Relaxed structures: GeSSe

One point defect at a time was put into GeSSe: S vacancy; Se vacancy; S-on-Ge antisite (next to 6 Se). The perfect cell has 54 atoms. Its lattice was held, and the atoms relaxed.

A neutral S vacancy in GeSSe (P-3m1), 54-atom cell, relaxed in r2SCAN+D3(BJ):
{"group": "R3m", "cell": {"a": 10.501, "c": 36.082}, "sites": [["Ge", "9b", 0.0845, 0.5423, 0.3854], ["Ge", "9b", 0.1088, 0.5544, 0.7224], ["Ge", "9b", 0.1105, 0.221, 0.3903], ["Ge", "9b", 0.1108, 0.5554, 0.5554], ["Ge", "9b", 0.1109, 0.2218, 0.5553], ["Ge", "9b", 0.111, 0.222, 0.2224], ["S", "3a", 0, 0, 0.0922], ["S", "3a", 0, 0, 0.4283], ["S", "9b", 0.2115, 0.1058, 0.6872], ["S", "9b", 0.2175, 0.1087, 0.0153], ["S", "9b", 0.2216, 0.4431, 0.0184], ["S", "18c", 0.0059, 0.3344, 0.7606], ["Se", "3a", 0, 0, 0.2645], ["Se", "3a", 0, 0, 0.5971], ["Se", "3a", 0, 0, 0.9304], ["Se", "9b", 0.2215, 0.1107, 0.1806], ["Se", "9b", 0.2215, 0.1107, 0.8469], ["Se", "9b", 0.2218, 0.4437, 0.1802], ["Se", "18c", 0.0001, 0.3329, 0.5973]]}

A neutral S vacancy in GeSSe (P-3m1), 54-atom cell, relaxed in PBE+D3(BJ):
{"group": "R3m", "cell": {"a": 10.504, "c": 35.326}, "sites": [["Ge", "9b", 0.0853, 0.5426, 0.3854], ["Ge", "9b", 0.1091, 0.5545, 0.7225], ["Ge", "9b", 0.1105, 0.2209, 0.3902], ["Ge", "9b", 0.1107, 0.5553, 0.5556], ["Ge", "9b", 0.1109, 0.2218, 0.5551], ["Ge", "9b", 0.111, 0.222, 0.2225], ["S", "3a", 0, 0, 0.0939], ["S", "3a", 0, 0, 0.4296], ["S", "9b", 0.2128, 0.1064, 0.6857], ["S", "9b", 0.2165, 0.1083, 0.014], ["S", "9b", 0.2218, 0.4437, 0.017], ["S", "18c", 0.0044, 0.3338, 0.762], ["Se", "3a", 0, 0, 0.2664], ["Se", "3a", 0, 0, 0.5985], ["Se", "3a", 0, 0, 0.9323], ["Se", "9b", 0.2207, 0.1103, 0.8452], ["Se", "9b", 0.2213, 0.1106, 0.1789], ["Se", "9b", 0.2215, 0.4431, 0.1783], ["Se", "18c", 0.0011, 0.3344, 0.2658]]}

A neutral Se vacancy in GeSSe (P-3m1), 54-atom cell, relaxed in r2SCAN+D3(BJ):
{"group": "R3m", "cell": {"a": 10.501, "c": 36.082}, "sites": [["Ge", "9b", 0.2121, 0.4242, 0.4484], ["Ge", "9b", 0.2206, 0.1103, 0.1093], ["Ge", "9b", 0.2213, 0.4426, 0.1111], ["Ge", "9b", 0.222, 0.111, 0.9447], ["Ge", "9b", 0.222, 0.111, 0.2776], ["Ge", "9b", 0.2221, 0.4442, 0.2777], ["S", "3a", 0, 0, 0.2398], ["S", "3a", 0, 0, 0.5733], ["S", "3a", 0, 0, 0.9072], ["S", "9b", 0.1103, 0.5551, 0.649], ["S", "9b", 0.1105, 0.2209, 0.6488], ["S", "9b", 0.1108, 0.2216, 0.3152], ["S", "18c", 0.0001, 0.3327, 0.9068], ["Se", "3a", 0, 0, 0.0669], ["Se", "3a", 0, 0, 0.4037], ["Se", "9b", 0.1088, 0.2175, 0.8184], ["Se", "9b", 0.1089, 0.2177, 0.4887], ["Se", "9b", 0.1107, 0.2214, 0.1521], ["Se", "18c", 0.0074, 0.3377, 0.402]]}

A neutral Se vacancy in GeSSe (P-3m1), 54-atom cell, relaxed in PBE+D3(BJ):
{"group": "R3m", "cell": {"a": 10.504, "c": 35.326}, "sites": [["Ge", "9b", 0.2122, 0.4245, 0.7817], ["Ge", "9b", 0.2204, 0.1102, 0.4426], ["Ge", "9b", 0.2214, 0.4429, 0.4446], ["Ge", "9b", 0.222, 0.111, 0.2781], ["Ge", "9b", 0.2221, 0.111, 0.6108], ["Ge", "9b", 0.2221, 0.4442, 0.6109], ["S", "3a", 0, 0, 0.2393], ["S", "3a", 0, 0, 0.5716], ["S", "3a", 0, 0, 0.9052], ["S", "9b", 0.11, 0.555, 0.9837], ["S", "9b", 0.1102, 0.2205, 0.9833], ["S", "9b", 0.1107, 0.2215, 0.6498], ["S", "18c", 0.0002, 0.3324, 0.2387], ["Se", "3a", 0, 0, 0.3986], ["Se", "3a", 0, 0, 0.7354], ["Se", "9b", 0.1086, 0.2172, 0.8237], ["Se", "9b", 0.1091, 0.2183, 0.1532], ["Se", "9b", 0.1105, 0.2209, 0.4871], ["Se", "18c", 0.0068, 0.3376, 0.7337]]}

A neutral S-on-Ge antisite (next to 6 Se) in GeSSe (P-3m1), 54-atom cell, relaxed in r2SCAN+D3(BJ):
{"group": "R-3m", "cell": {"a": 10.501, "c": 36.082}, "sites": [["Ge", "3b", 0, 0, 0.5], ["Ge", "6c", 0, 0, 0.1666], ["Ge", "6c", 0, 0, 0.3324], ["Ge", "18f", 0, 0.3323, 0], ["Ge", "18g", 0, 0.3333, 0.5], ["S", "3a", 0, 0, 0], ["S", "18h", 0.111, 0.5555, 0.4624], ["S", "18h", 0.1111, 0.5555, 0.7957], ["S", "18h", 0.1111, 0.2222, 0.4624], ["Se", "18h", 0.11, 0.555, 0.9577], ["Se", "18h", 0.1104, 0.2207, 0.6253], ["Se", "18h", 0.111, 0.2219, 0.958]]}

A neutral S-on-Ge antisite (next to 6 Se) in GeSSe (P-3m1), 54-atom cell, relaxed in PBE+D3(BJ):
{"group": "R-3m", "cell": {"a": 10.504, "c": 35.326}, "sites": [["Ge", "3b", 0, 0, 0.5], ["Ge", "6c", 0, 0, 0.1666], ["Ge", "6c", 0, 0, 0.3317], ["Ge", "18f", 0, 0.3321, 0], ["Ge", "18g", 0, 0.3332, 0.5], ["S", "3a", 0, 0, 0], ["S", "18h", 0.111, 0.5555, 0.4611], ["S", "18h", 0.1111, 0.5555, 0.7943], ["S", "18h", 0.1111, 0.2222, 0.461], ["Se", "18h", 0.1092, 0.5546, 0.9558], ["Se", "18h", 0.1098, 0.2197, 0.6238], ["Se", "18h", 0.1101, 0.2203, 0.9563]]}
